Crystal record: Cs3RbK2Sb2 (P3m1)

The starting structure is a calculated one from the Open Quantum Materials Database.

PBEsol: plane-wave DFT (our DFT code), gave the structure
HSE06: hybrid DFT (our DFT code), at the PBEsol geometry
PET-MAD-S 1.6+D3(BJ): machine-learned potential, relaxed for itself
r2SCAN: meta-GGA DFT (our DFT code), relaxed for itself

Computing times, on virtual CPUs of a shared AMD EPYC server
Method | k-points | One run
PBEsol (our DFT code) | 5×5×2 | 27 s on 1 CPU
r2SCAN (our DFT code) | 5×5×2 | 30 s on 1 CPU
sX-LDA (VASP) | 3×3×1 | not given
HSE06 (our DFT code) | 4×4×2 | 88 s on 2 CPUs
PET-MAD-S 1.6+D3(BJ) | n/a | under 1 s on 1 CPU
One run is the wall time to compute the 8-atom cell from scratch, at fixed geometry with those k-points, plus any analysis of its bands, orbitals and charges, which differs between methods. Semilocal runs correct the energies, forces and stresses of HSE06 (our DFT code) for a coarse k-mesh, and a single run's time leaves them out.

Spin-orbit coupling is left out of the properties listed below, though the crystal holds Sb. The HSE06 k-mesh is coarse, which can put its gap about 0.1 eV off.

data_Cs3RbK2Sb2
_symmetry_space_group_name_H-M 'P3m1'
_symmetry_Int_Tables_number 156
_cell_length_a 6.147
_cell_length_b 6.147
_cell_length_c 11.666
_cell_angle_alpha 90
_cell_angle_beta 90
_cell_angle_gamma 120
loop_
_atom_site_label
_atom_site_fract_x
_atom_site_fract_y
_atom_site_fract_z
K1 0.6667 0.3333 0.8382
K2 0.6667 0.3333 0.3258
Rb1 0.3333 0.6667 0.1647
Sb1 0 0 0.3293
Sb2 0.3333 0.6667 0.8359
Cs1 0 0 0.9984
Cs2 0 0 0.6672
Cs3 0.3333 0.6667 0.4967

Property | Method and value
Band gap (eV) | PBEsol gives 0.28, HSE06 gives 0.83, r2SCAN gives 0.58
Formation energy (eV/atom) | PBEsol gives −0.415, PET-MAD-S 1.6+D3(BJ) gives −0.569, r2SCAN gives −0.553
Volume per atom (Å³) | PBEsol gives 47.72, PET-MAD-S 1.6+D3(BJ) gives 48.80, r2SCAN gives 50.04
Bulk modulus (GPa) | PBEsol gives 11, PET-MAD-S 1.6+D3(BJ) gives 10, r2SCAN gives 11
Harmonic-mean electron mass (m_e) | HSE06 gives 0.195, r2SCAN gives 0.193
Harmonic-mean hole mass (m_e) | HSE06 gives 1.20

At 0 K, PBEsol finds no imaginary vibration at the zone centre.